Relaxed structures from a DFT study of interstitial Na in Si2ON2 (Cmc21)

They can include metastable forms and reference structures, such as a clean host or a free molecule. Learned potentials proposed many of the starting structures, and made any amorphous part.

A periodic cell (N64NaO32Si64, charge -2, atomic moments summing to 0.3 μB), relaxed in r2SCAN:
161
Lattice="-8.8846 0 9.712 8.8846 0 9.712 -8.8846 11.0019 0" pbc="T T T"
N -6.565 7.616 0.892
Si -2.861 1.933 2.422
Si -10.433 10.182 2.416
Si -7.28 10.15 2.379
Si -6.046 7.432 2.473
O -4.456 7.103 2.692
O -8.867 9.863 2.664
N -1.934 0.692 3.173
N 1.955 0.664 3.182
N -2.505 3.449 3.177
N -6.937 6.163 3.234
N -6.39 8.938 3.234
Si 1.57 0.817 4.847
Si -1.573 0.818 4.855
Si -6.019 3.586 4.874
Si -2.869 3.585 4.852
Si -7.341 6.325 4.885
Si -1.538 6.332 4.855
Si -6.03 9.079 4.887
O 0 1.161 5.09
O -4.441 3.922 5.114
O -8.91 6.656 5.112
O -4.449 9.374 5.159
N -6.387 2.074 5.616
N -2.5 2.074 5.6
N 2.491 2.057 5.615
N -6.963 4.813 5.635
N -1.917 4.818 5.603
N -6.411 7.567 5.638
N -2.468 7.579 5.62
N -10.823 10.317 5.598
N -6.949 10.324 5.635
Si -12.151 7.426 7.185
Si -6.028 1.939 7.294
Si -2.859 1.921 7.278
Si 2.861 1.914 7.288
Si -7.362 4.68 7.303
Si -1.532 4.673 7.274
Si 1.671 4.733 7.311
Si -6.044 7.426 7.304
Si -2.899 7.432 7.276
Si -10.508 10.124 7.291
Si -7.345 10.174 7.3
Na 0.258 7.603 7.422
O 4.44 1.581 7.512
O -4.444 1.657 7.531
O -8.945 4.415 7.539
O 0.056 4.461 7.53
O -4.46 7.107 7.534
O -8.91 9.844 7.532
N -6.954 0.709 8.035
N -1.945 0.678 8.019
N -6.423 3.445 8.048
N -2.458 3.437 8.029
N -10.962 6.236 8.027
N -1.938 6.201 8.011
N -11.458 8.925 8.011
N -2.484 8.938 8.033
N 1.935 0.678 8.053
N 2.502 3.415 8.054
N -6.952 6.182 8.056
N 2.105 6.205 8.064
N -6.402 8.937 8.054
O -13.57 7.676 9.004
Si -14.701 8.919 9.648
Si -7.278 0.767 9.729
Si -1.592 0.781 9.701
Si 1.554 0.827 9.724
Si 7.336 0.846 9.71
Si -11.756 3.596 9.709
Si -6.028 3.575 9.718
Si -2.864 3.565 9.699
Si 2.866 3.572 9.726
Si -7.347 6.329 9.724
Si -1.568 6.316 9.7
Si 1.651 6.333 9.717
Si -10.522 6.376 9.67
Si -11.914 9.028 9.664
Si -6.029 9.076 9.727
Si -2.861 9.084 9.714
O 0.019 6.629 9.786
O -8.862 1.147 9.949
O -4.441 3.904 9.923
O -8.919 6.639 9.927
O -4.442 9.383 9.946
O -0.017 1.153 9.954
O 4.438 3.873 9.984
O -13.323 9.705 10.2
N -15.803 10.268 10.439
N -10.82 10.277 10.427
N -6.383 2.063 10.467
N -2.502 2.059 10.45
N 2.485 2.063 10.48
N 6.406 2.084 10.464
N -10.85 4.845 10.463
N -6.945 4.821 10.48
N -1.94 4.814 10.455
N 1.952 4.812 10.493
N -11.351 7.607 10.516
N -6.41 7.568 10.477
N -2.477 7.567 10.451
N -6.944 10.321 10.48
N -1.936 10.332 10.451
Si -6.02 1.91 12.138
Si -2.872 1.919 12.123
Si 2.869 1.919 12.149
Si -10.467 4.697 12.126
Si -1.568 4.675 12.135
Si -11.766 7.441 12.144
Si -2.86 7.432 12.134
Si -10.479 10.163 12.092
Si -7.319 4.674 12.155
Si 1.581 4.675 12.16
Si -6.027 7.428 12.154
Si -7.326 10.165 12.156
O -4.441 7.112 12.348
O -4.442 1.622 12.392
O 4.448 1.605 12.373
O 0.003 4.342 12.377
O -8.897 4.358 12.384
O -8.902 9.86 12.391
N -1.948 0.679 12.876
N 1.944 0.681 12.899
N -6.406 3.42 12.899
N -2.491 3.431 12.88
N 2.501 3.428 12.912
N -10.816 6.201 12.908
N -6.939 6.176 12.912
N -1.933 6.185 12.874
N -11.398 8.947 12.911
N -6.417 8.923 12.906
N -2.48 8.945 12.857
Si -1.574 0.836 14.544
Si -2.888 9.094 14.538
Si 1.578 0.822 14.573
Si -6.019 3.566 14.569
Si -2.864 3.585 14.556
Si -7.22 6.354 14.612
Si -1.612 6.358 14.571
Si -11.763 9.089 14.569
Si -5.993 9.066 14.595
O -4.441 9.549 14.635
O -0.001 1.154 14.8
O -4.442 3.868 14.78
O -8.843 6.668 14.89
N -2.492 2.075 15.314
N -6.914 4.813 15.331
N -1.96 4.831 15.308
N -2.559 7.585 15.254
N -10.853 10.341 15.319
N -6.942 10.325 15.323
N -6.302 7.57 15.352
Si -2.876 1.947 16.987
Si -1.65 4.755 17.004
Si -10.479 10.217 16.986
Si -7.275 10.189 17.007
Si -5.476 7.48 17.107
O -8.9 9.87 17.191
N -2.523 3.449 17.744
N -6.455 8.932 17.738
N -1.948 0.708 17.751

A periodic cell (N64NaO32Si64, atomic moments summing to 0.4 μB), relaxed in r2SCAN:
161
Lattice="-8.8846 0 9.712 8.8846 0 9.712 -8.8846 11.0019 0" pbc="T T T"
N -6.398 7.574 0.772
Si -2.875 1.916 2.428
Si -1.574 4.666 2.415
Si -6.015 7.423 2.437
Si -7.312 10.178 2.434
O -4.441 7.091 2.685
O -8.882 9.847 2.676
N -1.951 0.67 3.182
N 1.938 0.688 3.185
N -2.503 3.428 3.179
N -6.953 6.187 3.185
N -6.382 8.938 3.188
Si -1.582 0.807 4.859
Si 1.564 0.829 4.858
Si -6.024 3.584 4.851
Si -2.88 3.562 4.85
Si -7.338 6.331 4.856
Si -1.578 6.307 4.851
Si -6.024 9.078 4.863
O -0.01 1.144 5.103
O -4.449 3.901 5.101
O -8.908 6.665 5.101
O -4.446 9.384 5.12
N -6.391 2.072 5.608
N -2.509 2.054 5.609
N 2.496 2.067 5.609
N -6.954 4.821 5.608
N -1.947 4.801 5.607
N -6.407 7.569 5.612
N -2.483 7.565 5.619
N -10.833 10.297 5.613
N -6.949 10.321 5.612
Si -6.016 1.934 7.281
Si -2.872 1.909 7.283
Si 2.865 1.928 7.283
Si -10.456 4.698 7.287
Si -7.325 4.67 7.282
Si -1.568 4.654 7.277
Si 1.608 4.708 7.281
Si -11.913 7.406 7.309
Si -6.048 7.426 7.284
Si -2.911 7.417 7.278
Si -10.48 10.142 7.291
Si -7.33 10.177 7.285
Si -1.588 10.2 7.279
Na 0.081 7.576 7.375
O -4.447 1.603 7.532
O 4.438 1.599 7.531
O -8.888 4.319 7.527
O 0.016 4.401 7.52
O -4.469 7.098 7.531
O -8.898 9.841 7.534
N -6.946 0.697 8.042
N -1.953 0.668 8.036
N 1.934 0.687 8.036
N -6.379 3.442 8.037
N -2.488 3.423 8.039
N 2.502 3.442 8.036
N -10.767 6.222 8.006
N -6.962 6.182 8.038
N -1.938 6.191 8.02
N 1.957 6.242 7.987
N -6.397 8.938 8.037
N -2.465 8.914 8.039
N -11.414 8.92 8.052
Si -7.311 0.833 9.719
Si -1.58 0.817 9.707
Si 1.565 0.83 9.71
Si 7.312 0.831 9.718
Si -11.758 3.582 9.711
Si -6.01 3.584 9.71
Si -2.865 3.569 9.712
Si 2.87 3.581 9.71
Si -10.456 6.338 9.685
Si -7.321 6.33 9.714
Si -1.574 6.316 9.714
Si 1.617 6.334 9.675
Si -14.909 9.079 9.726
Si -11.766 9.069 9.718
Si -6.018 9.079 9.708
Si -2.863 9.073 9.717
O 0.012 6.681 9.84
O -4.437 9.397 9.933
O -0.009 1.147 9.956
O -8.885 1.156 9.957
O -4.434 3.91 9.951
O 4.44 3.883 9.976
O -8.885 6.651 9.982
O -13.337 9.399 9.984
N -6.381 2.073 10.465
N -2.503 2.062 10.465
N 2.486 2.073 10.464
N 6.386 2.066 10.468
N -10.83 4.824 10.457
N -6.939 4.819 10.465
N -1.931 4.812 10.463
N 1.943 4.829 10.456
N -11.377 7.567 10.474
N -6.385 7.568 10.46
N -2.494 7.558 10.464
N -15.83 10.328 10.475
N -10.839 10.317 10.47
N -6.939 10.322 10.463
N -1.936 10.314 10.465
Si -6.016 1.923 12.139
Si -2.873 1.918 12.139
Si 2.864 1.924 12.136
Si -7.317 4.667 12.135
Si -1.572 4.668 12.145
Si 1.573 4.68 12.132
Si -11.754 7.417 12.137
Si -6.026 7.426 12.136
Si -2.874 7.414 12.144
Si -10.464 10.169 12.138
Si -7.319 10.174 12.136
Si -1.572 10.162 12.145
O -4.445 1.594 12.385
O 4.436 1.595 12.38
O -8.888 4.334 12.381
O 0.002 4.347 12.374
O -4.451 7.099 12.374
O -8.892 9.852 12.382
N -1.949 0.678 12.894
N 1.938 0.682 12.893
N -6.383 3.433 12.89
N -2.498 3.426 12.893
N 2.497 3.438 12.889
N -10.817 6.178 12.896
N -6.959 6.182 12.885
N -1.954 6.171 12.896
N -11.386 8.927 12.901
N -6.409 8.928 12.889
N -2.481 8.913 12.895
Si -1.575 0.83 14.563
Si 1.574 0.824 14.568
Si -6.012 3.573 14.563
Si -2.866 3.575 14.569
Si -7.289 6.327 14.564
Si -1.602 6.333 14.582
Si -11.76 9.076 14.567
Si -6.004 9.076 14.56
Si -2.892 9.063 14.568
O -4.447 9.494 14.684
O -0.002 1.141 14.817
O -4.44 3.896 14.807
O -8.884 6.649 14.879
N -2.499 2.064 15.325
N -6.934 4.814 15.31
N -1.941 4.811 15.32
N -2.582 7.54 15.324
N -6.368 7.563 15.313
N -10.837 10.321 15.322
N -6.934 10.317 15.327
Si -2.876 1.938 16.998
Si -5.725 7.465 16.976
Si -7.274 10.188 17.003
O -8.881 9.84 17.211
O -4.401 6.707 17.682
N -1.946 0.69 17.754
N -2.501 3.443 17.75
N -6.418 8.917 17.779

A periodic cell (N64NaO32Si64, charge -1), relaxed in r2SCAN:
161
Lattice="-8.8846 0 9.712 8.8846 0 9.712 -8.8846 11.0019 0" pbc="T T T"
N -6.569 7.604 0.885
Si -2.859 1.933 2.425
Si -1.589 4.698 2.419
Si -7.284 10.136 2.372
Si -6.049 7.425 2.47
O -4.455 7.102 2.676
O -8.874 9.845 2.655
N -1.93 0.694 3.176
N 1.95 0.653 3.175
N -2.516 3.453 3.18
N -6.935 6.154 3.23
N -6.39 8.93 3.23
Si 1.565 0.807 4.843
Si -11.762 9.09 4.842
Si -1.573 0.832 4.855
Si -6.022 3.582 4.875
Si -2.878 3.59 4.854
Si -7.336 6.317 4.883
Si -1.551 6.335 4.855
Si -6.033 9.074 4.885
O -0.001 1.166 5.096
O -4.448 3.934 5.117
O -8.903 6.652 5.121
O -4.453 9.383 5.16
N 2.496 2.044 5.612
N -6.378 2.067 5.616
N -2.508 2.079 5.605
N -6.977 4.801 5.634
N -1.928 4.822 5.605
N -6.402 7.557 5.634
N -2.473 7.586 5.619
N -10.833 10.33 5.601
N -6.966 10.311 5.632
Si -6.034 1.94 7.297
Si -2.869 1.933 7.283
Si 2.864 1.895 7.285
Si -7.368 4.681 7.304
Si -1.549 4.678 7.275
Si 1.647 4.696 7.3
Si -12.074 7.447 7.25
Si -6.046 7.423 7.302
Si -2.905 7.438 7.276
Si -10.51 10.151 7.287
Si -7.357 10.166 7.299
Na 0.223 7.577 7.405
O 4.443 1.563 7.517
O -4.449 1.667 7.549
O 0.04 4.456 7.534
O -4.462 7.119 7.54
O -8.927 9.834 7.545
O -8.96 4.458 7.556
N -6.956 0.701 8.031
N -1.949 0.69 8.03
N -2.464 3.442 8.039
N 2.501 3.402 8.05
N -11.043 6.212 8.038
N -1.948 6.204 8.012
N -2.48 8.94 8.035
N -11.5 8.96 8.017
N 1.926 0.669 8.052
N -6.448 3.437 8.053
N -6.942 6.176 8.054
N 2.101 6.175 8.051
N -6.42 8.929 8.054
O -13.619 7.578 8.968
Si -14.684 8.896 9.648
Si -7.267 0.757 9.729
Si -1.576 0.821 9.706
Si 1.559 0.825 9.726
Si 7.344 0.843 9.718
Si -11.764 3.59 9.715
Si -6.039 3.573 9.72
Si -2.876 3.579 9.707
Si 2.864 3.56 9.725
Si -7.356 6.322 9.716
Si -1.575 6.319 9.7
Si 1.644 6.315 9.723
Si -10.544 6.369 9.68
Si -11.829 9.089 9.712
Si -6.042 9.069 9.724
Si -2.869 9.087 9.714
O 0.019 6.62 9.758
O -4.454 3.92 9.914
O -8.939 6.629 9.863
O -4.454 9.365 9.944
O -8.852 1.129 9.969
O -0.006 1.187 9.956
O 4.432 3.882 9.979
O -13.295 9.646 10.186
N -15.78 10.25 10.428
N -10.78 10.307 10.442
N -6.369 2.053 10.466
N -2.514 2.069 10.46
N 2.5 2.053 10.479
N 6.41 2.085 10.467
N -10.865 4.849 10.467
N -6.963 4.818 10.483
N -1.945 4.823 10.466
N 1.939 4.796 10.487
N -11.345 7.625 10.512
N -6.436 7.565 10.482
N -2.47 7.575 10.458
N -6.954 10.316 10.482
N -1.95 10.334 10.458
Si -6.019 1.902 12.141
Si -2.875 1.926 12.136
Si -1.573 4.683 12.147
Si -2.866 7.431 12.135
Si -11.769 7.452 12.146
Si -10.456 10.175 12.119
Si -1.556 10.18 12.133
Si 2.876 1.915 12.15
Si -7.327 4.669 12.158
Si 1.577 4.665 12.162
Si -6.029 7.417 12.151
Si -7.314 10.163 12.162
O -4.444 7.093 12.338
O -4.442 1.616 12.416
O 4.453 1.599 12.377
O -0.002 4.345 12.385
O -8.906 4.359 12.386
O -8.888 9.849 12.419
N -1.936 0.691 12.882
N 1.947 0.68 12.898
N -6.41 3.414 12.898
N -2.5 3.44 12.89
N 2.501 3.421 12.912
N -10.82 6.209 12.905
N -6.947 6.175 12.918
N -1.935 6.196 12.891
N -6.391 8.921 12.911
N -2.506 8.949 12.873
N -11.399 8.959 12.91
Si -1.569 0.843 14.554
Si 1.579 0.825 14.57
Si -6.025 3.554 14.567
Si -2.876 3.587 14.562
Si -7.238 6.343 14.614
Si -1.602 6.362 14.584
Si -6.011 9.047 14.602
Si -11.767 9.098 14.572
O 0.003 1.163 14.808
O -4.452 3.878 14.802
O -4.444 9.454 14.782
O -8.855 6.659 14.895
N -2.493 2.08 15.319
N -6.924 4.801 15.33
N -1.982 4.841 15.319
N -2.522 7.597 15.306
N -10.842 10.342 15.323
N -6.949 10.32 15.311
N -6.329 7.556 15.377
Si -2.874 1.933 16.992
Si -1.664 4.737 17.004
Si -10.464 10.211 16.99
Si -7.272 10.191 16.994
Si -5.566 7.434 17.163
O -8.885 9.835 17.201
N -2.534 3.442 17.748
N -6.384 8.951 17.704
N -1.924 0.706 17.753

A periodic cell (N64NaO32Si64, charge -3), relaxed in r2SCAN:
161
Lattice="-8.8846 0 9.712 8.8846 0 9.712 -8.8846 11.0019 0" pbc="T T T"
N -6.497 7.59 0.878
Si -2.873 1.926 2.417
Si -10.401 10.184 2.392
Si -7.265 10.165 2.406
Si -6.033 7.425 2.474
O -4.449 7.094 2.729
O -8.844 9.906 2.705
N -1.933 0.688 3.157
N 1.987 0.666 3.205
N -2.51 3.444 3.17
N -6.93 6.165 3.248
N -6.388 8.932 3.241
Si -1.554 0.828 4.839
Si -2.877 3.577 4.845
Si -1.55 6.32 4.849
Si -11.719 9.14 4.751
Si 1.585 0.821 4.864
Si -6.026 3.586 4.89
Si -7.328 6.329 4.896
Si -6.029 9.078 4.894
O 0.015 1.198 5.068
O -4.446 3.915 5.117
O -8.901 6.651 5.109
O -4.448 9.371 5.157
N 2.513 2.045 5.635
N -6.405 2.09 5.64
N -2.507 2.063 5.591
N -1.948 4.814 5.598
N -2.473 7.574 5.613
N -10.754 10.318 5.579
N -6.945 10.322 5.648
N -6.951 4.825 5.655
N -6.407 7.571 5.659
Si -12.019 7.446 7.154
Si -6.037 1.946 7.31
Si -2.869 1.91 7.271
Si 2.863 1.906 7.312
Si -1.542 4.649 7.264
Si -7.347 4.69 7.322
Si 1.629 4.71 7.344
Si -6.026 7.425 7.324
Si -2.881 7.42 7.275
Si -10.47 10.131 7.277
Si -7.319 10.169 7.322
Si -1.615 10.22 7.264
Na 0.374 7.622 7.355
O -4.454 1.643 7.535
O 4.446 1.572 7.519
O 0.017 4.325 7.489
O -8.932 4.405 7.536
O -4.443 7.081 7.537
O -8.881 9.841 7.551
N -1.942 0.674 8.005
N -2.497 3.432 8.02
N -10.941 6.226 8.011
N -1.901 6.193 8.004
N -11.403 8.922 7.985
N -2.498 8.937 8.024
N -6.981 0.743 8.066
N 1.949 0.665 8.08
N 2.494 3.391 8.073
N -6.411 3.457 8.067
N 1.996 6.128 8.109
N -6.949 6.192 8.081
N -6.375 8.934 8.079
O -13.47 7.971 8.947
Si -12.068 8.977 9.607
Si -1.607 0.745 9.698
Si 7.332 0.85 9.701
Si -11.769 3.592 9.704
Si -6.024 3.583 9.738
Si -2.867 3.553 9.696
Si 2.847 3.575 9.741
Si -1.551 6.307 9.701
Si 1.639 6.319 9.714
Si -10.525 6.378 9.673
Si -14.745 8.975 9.681
Si -2.859 9.076 9.709
Si -7.297 0.794 9.755
Si 1.548 0.814 9.753
Si -7.339 6.343 9.756
Si -6.021 9.08 9.765
O -4.439 3.913 9.94
O -8.923 6.638 9.933
O 0.01 6.65 9.905
O -0.03 1.132 9.952
O -8.879 1.196 9.967
O 4.429 3.874 9.981
O -4.431 9.401 9.966
O -13.374 9.791 10.291
N -2.515 2.041 10.44
N -10.847 4.835 10.45
N -1.925 4.793 10.444
N -2.507 7.543 10.421
N -10.852 10.245 10.403
N -1.903 10.321 10.428
N -6.377 2.072 10.49
N 2.47 2.063 10.5
N 6.385 2.075 10.454
N -6.944 4.826 10.496
N 1.953 4.806 10.531
N -11.395 7.588 10.499
N -6.407 7.575 10.518
N -15.855 10.288 10.461
N -6.939 10.319 10.515
Si -2.865 1.907 12.116
Si -10.464 4.689 12.118
Si -1.559 4.66 12.125
Si -11.766 7.437 12.137
Si -2.856 7.421 12.112
Si -10.477 10.147 12.06
Si -6.006 1.918 12.158
Si 2.855 1.915 12.167
Si -7.314 4.677 12.172
Si 1.583 4.672 12.181
Si -6.029 7.466 12.223
Si -7.302 10.138 12.214
O -4.433 1.627 12.413
O 4.44 1.614 12.374
O -8.896 4.342 12.374
O 0.005 4.334 12.408
O -4.431 7.119 12.369
O -8.903 9.856 12.384
N -2.368 8.901 12.81
N -1.943 0.668 12.863
N 1.934 0.687 12.92
N -6.402 3.421 12.916
N -2.488 3.422 12.873
N 2.496 3.425 12.937
N -10.812 6.194 12.896
N -6.942 6.171 12.93
N -1.932 6.168 12.854
N -11.393 8.938 12.904
N -6.398 8.934 12.985
O -4.325 9.735 14.274
Si -1.574 0.831 14.532
Si -2.867 3.587 14.546
Si -1.597 6.363 14.538
Si 1.577 0.82 14.592
Si -6.024 3.563 14.593
Si -7.236 6.322 14.632
Si -11.763 9.083 14.558
O -0.009 1.159 14.809
O -4.441 3.876 14.79
Si -5.784 9.114 14.787
O -8.864 6.632 14.895
N -2.514 7.623 15.207
N -2.493 2.078 15.304
N -6.936 4.779 15.349
N -1.965 4.844 15.3
N -6.34 7.549 15.333
N -10.869 10.344 15.311
N -6.918 10.36 15.362
Si -5.33 8.005 16.834
Si -2.879 1.947 16.977
Si -1.633 4.74 16.992
Si -7.306 10.232 17.024
O -8.927 9.897 17.178
N -1.952 0.714 17.744
N -2.528 3.453 17.735
N -6.575 8.95 17.81

A periodic cell (N32NaO16Si32, charge -3), relaxed in r2SCAN:
81
Lattice="8.8846 -5.5009 0 -8.8846 -5.5009 0 0 -5.5009 -9.712" pbc="T T T"
Si -7.311 -10.229 -9.67
Si 1.585 -10.163 -9.69
Si 2.824 -7.397 -9.674
O 4.405 -12.659 -9.457
O -4.459 -12.607 -9.511
O -0.004 -9.883 -9.461
O -0.031 -15.37 -9.437
N -2.485 -14.373 -8.974
N 2.436 -14.41 -8.957
N 6.788 -11.614 -9.013
N -2.468 -8.886 -8.96
N -6.941 -11.681 -8.883
N -1.989 -11.652 -8.942
N 1.965 -11.669 -8.929
N 2.488 -8.923 -8.916
O -0.12 -6.982 -7.557
Si -1.6 -6.34 -7.352
Si -1.606 -11.788 -7.293
Si 1.608 -11.787 -7.27
Si -5.988 -9.071 -7.301
Si 6.039 -9.11 -7.289
Si -2.856 -9.031 -7.299
Na 0.024 -14.385 -7.164
Si 2.87 -9.031 -7.249
O -0.001 -12.107 -7.083
O -4.419 -9.395 -7.102
Si 1.344 -6.334 -7.054
O 4.456 -9.391 -7.035
N -6.933 -10.258 -6.611
N 7.056 -10.311 -6.612
N -2.575 -7.524 -6.553
N -2.43 -13.089 -6.536
N 2.453 -13.072 -6.53
N -1.948 -10.287 -6.535
N 1.96 -10.303 -6.501
N 2.483 -7.566 -6.475
Si 1.143 -4.931 -5.009
Si -1.596 -10.143 -4.854
Si -2.924 -7.373 -4.869
Si 1.572 -10.175 -4.827
Si -6.125 -7.529 -4.818
Si 6.089 -7.499 -4.846
Si 2.887 -7.424 -4.811
Si -1.097 -4.692 -4.793
O -0.011 -9.844 -4.63
O -4.531 -7.191 -4.626
O 4.5 -7.225 -4.642
N -1.982 -6.176 -4.17
N -1.956 -11.664 -4.122
N 1.902 -11.697 -4.086
N -6.6 -8.985 -4.094
N 2.488 -8.954 -4.072
N 6.546 -8.953 -4.097
N -2.522 -8.909 -4.136
N 2.055 -6.186 -4.032
O -0.166 -4.963 -3.249
Si -1.338 -6.161 -2.552
Si -2.897 -8.978 -2.456
Si -2.839 -3.598 -2.471
Si 2.787 -3.599 -2.476
Si 2.865 -9.069 -2.404
Si -7.337 -6.34 -2.405
Si 1.497 -6.295 -2.436
Si 7.266 -6.297 -2.442
O -4.48 -9.327 -2.258
O -0.044 -12.094 -2.165
O 4.45 -9.392 -2.242
O 0.036 -6.933 -1.953
N -1.989 -10.272 -1.712
N 2.515 -7.56 -1.676
N 6.349 -7.551 -1.702
N -2.477 -7.489 -1.732
N 1.948 -10.332 -1.645
N -6.458 -7.593 -1.64
N -2.04 -4.827 -1.606
N 1.999 -4.849 -1.599
Si -2.875 -7.375 -0.081
Si 2.83 -7.424 -0.023
Si -1.591 -4.657 -0.004
Si 7.256 -4.645 -0.038
Si -2.907 -1.909 -0.037

A periodic cell (N32NaO16Si32, charge -2, atomic moments summing to 0.3 μB), relaxed in r2SCAN:
81
Lattice="8.8846 -5.5009 0 -8.8846 -5.5009 0 0 -5.5009 -9.712" pbc="T T T"
Si 1.595 -10.149 -9.696
O -0.018 -15.363 -9.516
O -4.444 -12.587 -9.461
O 4.428 -12.603 -9.522
O -0.006 -9.851 -9.504
N -2.508 -14.427 -8.986
N 2.459 -14.378 -8.969
N -1.948 -11.687 -8.958
N 6.915 -11.686 -8.995
N -6.922 -11.635 -8.969
N -2.51 -8.928 -8.956
N 1.959 -11.648 -8.931
N 2.475 -8.882 -8.931
Si -1.582 -11.821 -7.294
Si 1.586 -11.794 -7.278
Si -6.101 -9.069 -7.274
Si -2.923 -9.064 -7.292
Si 6.056 -9.096 -7.294
Si 2.891 -9.028 -7.277
Si -1.574 -6.322 -7.319
Si 1.566 -6.274 -7.288
O -0.001 -6.799 -7.165
O -4.499 -9.373 -7.062
O 4.462 -9.367 -7.052
O 0 -12.048 -7.033
N 6.987 -10.326 -6.585
N -2.453 -13.085 -6.545
N 2.465 -13.045 -6.525
N -7.055 -10.273 -6.545
N -2.004 -10.319 -6.54
N 1.978 -10.285 -6.527
N -2.507 -7.563 -6.532
N 2.516 -7.521 -6.525
Si -1.603 -10.188 -4.878
Si 1.605 -10.164 -4.863
Si 6.115 -7.508 -4.858
Si -2.913 -7.375 -4.856
Si -1.135 -4.674 -4.927
Si -6.097 -7.476 -4.842
Na 0.019 -7.529 -4.828
Si 2.928 -7.354 -4.849
Si 1.087 -4.636 -4.803
O -0.005 -9.814 -4.697
O -4.501 -7.16 -4.615
O 4.529 -7.19 -4.618
N 1.948 -6.172 -4.158
N -1.912 -11.692 -4.117
N 1.939 -11.657 -4.1
N 6.572 -8.981 -4.116
N -6.559 -8.93 -4.091
N -2.466 -8.91 -4.128
N 2.458 -8.882 -4.125
N -1.92 -6.195 -4.131
O 0.199 -4.867 -3.181
Si -2.883 -9.042 -2.456
Si -1.509 -6.296 -2.461
Si 1.336 -6.121 -2.526
Si -2.827 -3.602 -2.488
Si 2.822 -3.569 -2.459
Si 2.851 -8.969 -2.441
Si -7.292 -6.286 -2.422
Si 7.317 -6.323 -2.436
O -4.46 -9.353 -2.305
O 4.445 -9.314 -2.296
O 0.012 -12.081 -2.166
O -0.048 -6.968 -2.064
N -1.986 -10.314 -1.7
N 1.976 -10.272 -1.686
N 6.425 -7.589 -1.694
N -6.39 -7.54 -1.671
N -2.535 -7.542 -1.703
N 2.442 -7.48 -1.717
N -2.031 -4.859 -1.633
N 2.079 -4.827 -1.58
Si 2.83 -7.376 -0.065
Si -2.874 -7.413 -0.035
Si -1.59 -4.676 -0.006
Si 7.29 -4.669 -0.029
Si -7.311 -4.63 -0.018
Si -2.886 -1.931 -0.036
Si 2.863 -1.891 -0.002

A periodic cell (N32NaO16Si32, charge -2, atomic moments summing to 0.3 μB), relaxed in r2SCAN:
81
Lattice="8.8846 -5.5009 0 -8.8846 -5.5009 0 0 -5.5009 -9.712" pbc="T T T"
Si -2.841 -12.958 -9.687
Si 2.812 -7.457 -9.689
O -4.457 -12.604 -9.556
O -0.022 -15.382 -9.52
O 4.426 -12.658 -9.515
O -0.008 -9.879 -9.522
N 2.448 -14.439 -8.986
N 1.948 -11.674 -8.977
N 6.904 -11.674 -8.974
N -2.479 -8.937 -8.983
N -2.498 -14.452 -8.93
N -6.955 -11.686 -8.94
N -1.96 -11.685 -8.938
N 2.468 -8.951 -8.932
Si 1.625 -11.862 -7.286
Si -1.543 -11.822 -7.273
Si -6.017 -9.102 -7.306
Si -2.901 -9.101 -7.303
Si 2.84 -9.085 -7.27
Si 6.014 -9.085 -7.268
Si -1.658 -6.363 -7.283
Si 1.51 -6.321 -7.275
O -4.459 -9.588 -7.244
O 0.031 -12.168 -7.06
O -0.064 -6.669 -7.062
O 4.426 -9.331 -7.034
N 2.579 -13.084 -6.581
N -2.613 -7.583 -6.576
N -2.472 -13.073 -6.534
N -6.999 -10.311 -6.542
N -1.919 -10.31 -6.54
N 1.968 -10.349 -6.525
N 6.885 -10.35 -6.523
N 2.441 -7.572 -6.536
Si -5.583 -7.498 -4.915
Si -3.338 -7.499 -4.906
Si 2.84 -7.42 -4.872
Si 6.014 -7.421 -4.87
Si 1.541 -4.645 -4.851
Si 1.639 -10.268 -4.841
Si -1.572 -10.147 -4.849
Si -1.67 -4.768 -4.839
O 4.427 -7.13 -4.667
O 0.044 -9.996 -4.606
O -0.075 -4.494 -4.607
N -1.977 -11.68 -4.123
N 2.161 -11.726 -4.084
N -6.406 -8.938 -4.135
N -2.507 -8.939 -4.133
N 2.473 -8.931 -4.113
N 6.381 -8.931 -4.111
N -2.194 -6.224 -4.08
N 1.947 -6.178 -4.125
O -4.452 -7.86 -3.074
Si -3.115 -9.012 -2.504
Si -7.301 -6.383 -2.478
Si -1.614 -6.383 -2.474
Si 1.564 -6.258 -2.456
Si 7.29 -6.26 -2.454
Si 3.087 -3.51 -2.506
Si 2.817 -9.036 -2.445
Si -2.849 -3.535 -2.443
O -0.009 -12.111 -2.277
O -0.021 -6.607 -2.278
O 4.426 -9.32 -2.205
Na -4.458 -6.019 -2.002
O 4.427 -4.332 -1.906
N 2 -10.358 -1.682
N -1.965 -10.268 -1.721
N 2.435 -7.552 -1.685
N 6.418 -7.553 -1.683
N -2.034 -4.857 -1.679
N 1.935 -4.766 -1.724
N -6.476 -7.607 -1.609
N -2.435 -7.61 -1.605
Si 1.581 -4.674 -0.064
Si 7.273 -4.675 -0.062
Si 2.84 -7.428 -0.016
Si -7.331 -4.691 -0.019
Si -1.585 -4.69 -0.017
Si -2.872 -1.927 -0.014
